Relaxed structures: In3Al2P5

In In3Al2P5, every P atom was replaced by N, As or Sb. Each began in the structure of In3Al2P5, and the atoms and the lattice relaxed within its symmetry.

In3Al2P5 (I-4m2), relaxed in r2SCAN (our DFT code):
{"group": "I-4m2", "cell": {"a": 4.05, "c": 28.696}, "sites": [["Al", "4e", 0, 0, 0.2955], ["In", "2b", 0, 0, 0.5], ["In", "4e", 0, 0, 0.1062], ["P", "2c", 0, 0.5, 0.25], ["P", "4f", 0, 0.5, 0.0531], ["P", "4f", 0, 0.5, 0.6598]]}

In3Al2P5 (I-4m2), relaxed in rev-vdW-DF2 (VASP):
{"group": "I-4m2", "cell": {"a": 4.062, "c": 28.761}, "sites": [["Al", "4e", 0, 0, 0.2046], ["In", "2a", 0, 0, 0], ["In", "4e", 0, 0, 0.3937], ["P", "2d", 0, 0.5, 0.75], ["P", "4f", 0, 0.5, 0.1601], ["P", "4f", 0, 0.5, 0.5532]]}

In3Al2P5 (I-4m2), relaxed in r2SCAN+D4 (our DFT code):
{"group": "I-4m2", "cell": {"a": 4.037, "c": 28.601}, "sites": [["Al", "4e", 0, 0, 0.2955], ["In", "2b", 0, 0, 0.5], ["In", "4e", 0, 0, 0.1062], ["P", "2c", 0, 0.5, 0.25], ["P", "4f", 0, 0.5, 0.0531], ["P", "4f", 0, 0.5, 0.6599]]}

In3Al2N5 (I-4m2), relaxed in r2SCAN (our DFT code):
{"group": "I-4m2", "cell": {"a": 3.348, "c": 23.766}, "sites": [["Al", "4e", 0, 0, 0.2091], ["In", "2a", 0, 0, 0], ["In", "4e", 0, 0, 0.388], ["N", "2d", 0, 0.5, 0.75], ["N", "4f", 0, 0.5, 0.1687], ["N", "4f", 0, 0.5, 0.556]]}

In3Al2N5 (I-4m2), relaxed in r2SCAN+D4 (our DFT code):
{"group": "I-4m2", "cell": {"a": 3.34, "c": 23.694}, "sites": [["Al", "4e", 0, 0, 0.2908], ["In", "2b", 0, 0, 0.5], ["In", "4e", 0, 0, 0.112], ["N", "2c", 0, 0.5, 0.25], ["N", "4f", 0, 0.5, 0.056], ["N", "4f", 0, 0.5, 0.6688]]}

In3Al2As5 (I-4m2), relaxed in r2SCAN (our DFT code):
{"group": "I-4m2", "cell": {"a": 4.193, "c": 29.698}, "sites": [["Al", "4e", 0, 0, 0.2043], ["As", "2d", 0, 0.5, 0.75], ["As", "4f", 0, 0.5, 0.1594], ["As", "4f", 0, 0.5, 0.553], ["In", "2a", 0, 0, 0], ["In", "4e", 0, 0, 0.3941]]}

In3Al2As5 (I-4m2), relaxed in r2SCAN+D4 (our DFT code):
{"group": "I-4m2", "cell": {"a": 4.179, "c": 29.595}, "sites": [["Al", "4e", 0, 0, 0.2957], ["As", "2c", 0, 0.5, 0.25], ["As", "4f", 0, 0.5, 0.053], ["As", "4f", 0, 0.5, 0.6595], ["In", "2b", 0, 0, 0.5], ["In", "4e", 0, 0, 0.1059]]}

In3Al2Sb5 (I-4m2), relaxed in r2SCAN (our DFT code):
{"group": "I-4m2", "cell": {"a": 4.532, "c": 31.927}, "sites": [["Al", "4e", 0, 0, 0.2966], ["In", "2b", 0, 0, 0.5], ["In", "4e", 0, 0, 0.1047], ["Sb", "2c", 0, 0.5, 0.25], ["Sb", "4f", 0, 0.5, 0.0524], ["Sb", "4f", 0, 0.5, 0.6575]]}

In3Al2Sb5 (I-4m2), relaxed in rev-vdW-DF2 (VASP):
{"group": "I-4m2", "cell": {"a": 4.558, "c": 32.003}, "sites": [["Al", "4e", 0, 0, 0.2965], ["In", "2b", 0, 0, 0.5], ["In", "4e", 0, 0, 0.1048], ["Sb", "2c", 0, 0.5, 0.25], ["Sb", "4f", 0, 0.5, 0.0524], ["Sb", "4f", 0, 0.5, 0.6576]]}

In3Al2Sb5 (I-4m2), relaxed in r2SCAN+D4 (our DFT code):
{"group": "I-4m2", "cell": {"a": 4.516, "c": 31.808}, "sites": [["Al", "4e", 0, 0, 0.2965], ["In", "2b", 0, 0, 0.5], ["In", "4e", 0, 0, 0.1047], ["Sb", "2c", 0, 0.5, 0.25], ["Sb", "4f", 0, 0.5, 0.0524], ["Sb", "4f", 0, 0.5, 0.6576]]}

In3Al2As5 (I-4m2), held on the lattice of In3Al2P5, relaxed in r2SCAN (our DFT code):
{"group": "I-4m2", "cell": {"a": 4.05, "c": 28.697}, "sites": [["Al", "4e", 0, 0, 0.2955], ["As", "2c", 0, 0.5, 0.25], ["As", "4f", 0, 0.5, 0.0531], ["As", "4f", 0, 0.5, 0.6599], ["In", "2b", 0, 0, 0.5], ["In", "4e", 0, 0, 0.1062]]}

In3Al2As5 (I-4m2), held on the lattice of In3Al2P5, relaxed in r2SCAN+D4 (our DFT code):
{"group": "I-4m2", "cell": {"a": 4.037, "c": 28.601}, "sites": [["Al", "4e", 0, 0, 0.2954], ["As", "2c", 0, 0.5, 0.25], ["As", "4f", 0, 0.5, 0.0532], ["As", "4f", 0, 0.5, 0.66], ["In", "2b", 0, 0, 0.5], ["In", "4e", 0, 0, 0.1063]]}
